Relaxed structures: Hf2Ti7

A uniaxial stress strained Hf2Ti7 along [100]. Positive strain is tensile. Indices refer to the conventional cell of the ordered crystal (Amm2). On the hexagonal axes of the simpler crystal in which Ti and Hf aren't told apart, [100] is of the type <0001>. The atoms and the rest of the lattice relaxed, so that the only stress is the imposed one.

Hf2Ti7 (Amm2), relaxed in AM05 (VASP):
{"group": "Amm2", "cell": {"a": 2.878, "b": 13.778, "c": 7.996}, "sites": [["Hf", "2a", 0, 0, 0.9941], ["Hf", "2b", 0.5, 0, 0.338], ["Ti", "2b", 0.5, 0, 0.6674], ["Ti", "4d", 0, 0.17, 0.5034], ["Ti", "4e", 0.5, 0.1694, 0.8307], ["Ti", "4e", 0.5, 0.1711, 0.1661]]}

Hf2Ti7 (Amm2), relaxed in PBE (CP2K):
{"group": "Amm2", "cell": {"a": 2.916, "b": 13.998, "c": 8.139}, "sites": [["Hf", "2a", 0, 0, 0.9934], ["Hf", "2b", 0.5, 0, 0.3386], ["Ti", "2b", 0.5, 0, 0.6677], ["Ti", "4d", 0, 0.1704, 0.5042], ["Ti", "4e", 0.5, 0.1696, 0.8306], ["Ti", "4e", 0.5, 0.1711, 0.1654]]}

Hf2Ti7 (Amm2), +1% uniaxial strain along [100], relaxed in LDA (GPAW):
{"group": "Amm2", "cell": {"a": 2.877, "b": 13.564, "c": 7.878}, "sites": [["Hf", "2a", 0, 0, 0.9939], ["Hf", "2b", 0.5, 0, 0.3383], ["Ti", "2b", 0.5, 0, 0.6676], ["Ti", "4d", 0, 0.17, 0.5035], ["Ti", "4e", 0.5, 0.1697, 0.8304], ["Ti", "4e", 0.5, 0.1715, 0.1662]]}

Hf2Ti7 (Amm2), +1% uniaxial strain along [100], relaxed in AM05 (VASP):
{"group": "Amm2", "cell": {"a": 2.906, "b": 13.753, "c": 7.98}, "sites": [["Hf", "2a", 0, 0, 0.9942], ["Hf", "2b", 0.5, 0, 0.338], ["Ti", "2b", 0.5, 0, 0.6675], ["Ti", "4d", 0, 0.1699, 0.5034], ["Ti", "4e", 0.5, 0.1694, 0.8307], ["Ti", "4e", 0.5, 0.1711, 0.166]]}

Hf2Ti7 (Amm2), +1% uniaxial strain along [100], relaxed in PBE (CP2K):
{"group": "Amm2", "cell": {"a": 2.945, "b": 13.971, "c": 8.124}, "sites": [["Hf", "2a", 0, 0, 0.9935], ["Hf", "2b", 0.5, 0, 0.3385], ["Ti", "2b", 0.5, 0, 0.6678], ["Ti", "4d", 0, 0.1703, 0.5042], ["Ti", "4e", 0.5, 0.1696, 0.8306], ["Ti", "4e", 0.5, 0.1711, 0.1653]]}

Hf2Ti7 (Amm2), +2% uniaxial strain along [100], relaxed in LDA (GPAW):
{"group": "Amm2", "cell": {"a": 2.906, "b": 13.535, "c": 7.861}, "sites": [["Hf", "2a", 0, 0, 0.9941], ["Hf", "2b", 0.5, 0, 0.3382], ["Ti", "2b", 0.5, 0, 0.6678], ["Ti", "4d", 0, 0.17, 0.5034], ["Ti", "4e", 0.5, 0.1696, 0.8304], ["Ti", "4e", 0.5, 0.1714, 0.1661]]}

Hf2Ti7 (Amm2), +2% uniaxial strain along [100], relaxed in AM05 (VASP):
{"group": "Amm2", "cell": {"a": 2.935, "b": 13.727, "c": 7.965}, "sites": [["Hf", "2a", 0, 0, 0.9944], ["Hf", "2b", 0.5, 0, 0.3379], ["Ti", "2b", 0.5, 0, 0.6676], ["Ti", "4d", 0, 0.1699, 0.5034], ["Ti", "4e", 0.5, 0.1693, 0.8307], ["Ti", "4e", 0.5, 0.171, 0.1659]]}

Hf2Ti7 (Amm2), +2% uniaxial strain along [100], relaxed in PBE (CP2K):
{"group": "Amm2", "cell": {"a": 2.974, "b": 13.944, "c": 8.109}, "sites": [["Hf", "2a", 0, 0, 0.9936], ["Hf", "2b", 0.5, 0, 0.3385], ["Ti", "2b", 0.5, 0, 0.6678], ["Ti", "4d", 0, 0.1703, 0.5042], ["Ti", "4e", 0.5, 0.1696, 0.8307], ["Ti", "4e", 0.5, 0.1711, 0.1652]]}

Hf2Ti7 (Amm2), +3% uniaxial strain along [100], relaxed in LDA (GPAW):
{"group": "Amm2", "cell": {"a": 2.934, "b": 13.506, "c": 7.845}, "sites": [["Hf", "2a", 0, 0, 0.9943], ["Hf", "2b", 0.5, 0, 0.3382], ["Ti", "2b", 0.5, 0, 0.6679], ["Ti", "4d", 0, 0.1699, 0.5034], ["Ti", "4e", 0.5, 0.1696, 0.8304], ["Ti", "4e", 0.5, 0.1714, 0.166]]}

Hf2Ti7 (Amm2), +3% uniaxial strain along [100], relaxed in AM05 (VASP):
{"group": "Amm2", "cell": {"a": 2.964, "b": 13.701, "c": 7.951}, "sites": [["Hf", "2a", 0, 0, 0.9945], ["Hf", "2b", 0.5, 0, 0.3379], ["Ti", "2b", 0.5, 0, 0.6678], ["Ti", "4d", 0, 0.1698, 0.5033], ["Ti", "4e", 0.5, 0.1693, 0.8307], ["Ti", "4e", 0.5, 0.171, 0.1658]]}

Hf2Ti7 (Amm2), +3% uniaxial strain along [100], relaxed in PBE (CP2K):
{"group": "Amm2", "cell": {"a": 3.003, "b": 13.917, "c": 8.094}, "sites": [["Hf", "2a", 0, 0, 0.9938], ["Hf", "2b", 0.5, 0, 0.3385], ["Ti", "2b", 0.5, 0, 0.6679], ["Ti", "4d", 0, 0.1702, 0.5042], ["Ti", "4e", 0.5, 0.1696, 0.8307], ["Ti", "4e", 0.5, 0.1711, 0.165]]}

Hf2Ti7 (Amm2), +3% uniaxial strain along [100], other dimensions held, relaxed in LDA (GPAW):
{"group": "Amm2", "cell": {"a": 2.934, "b": 13.593, "c": 7.894}, "sites": [["Hf", "2a", 0, 0, 0.9942], ["Hf", "2b", 0.5, 0, 0.3382], ["Ti", "2b", 0.5, 0, 0.6679], ["Ti", "4d", 0, 0.1699, 0.5034], ["Ti", "4e", 0.5, 0.1696, 0.8305], ["Ti", "4e", 0.5, 0.1715, 0.166]]}

Hf2Ti7 (Amm2), +3% uniaxial strain along [100], other dimensions held, relaxed in AM05 (VASP):
{"group": "Amm2", "cell": {"a": 2.964, "b": 13.778, "c": 7.996}, "sites": [["Hf", "2a", 0, 0, 0.9945], ["Hf", "2b", 0.5, 0, 0.3379], ["Ti", "2b", 0.5, 0, 0.6678], ["Ti", "4d", 0, 0.1698, 0.5033], ["Ti", "4e", 0.5, 0.1693, 0.8308], ["Ti", "4e", 0.5, 0.171, 0.1657]]}

Hf2Ti7 (Amm2), +3% uniaxial strain along [100], other dimensions held, relaxed in PBE (CP2K):
{"group": "Amm2", "cell": {"a": 3.003, "b": 13.998, "c": 8.139}, "sites": [["Hf", "2a", 0, 0, 0.9937], ["Hf", "2b", 0.5, 0, 0.3385], ["Ti", "2b", 0.5, 0, 0.668], ["Ti", "4d", 0, 0.1703, 0.5042], ["Ti", "4e", 0.5, 0.1695, 0.8308], ["Ti", "4e", 0.5, 0.1711, 0.1649]]}
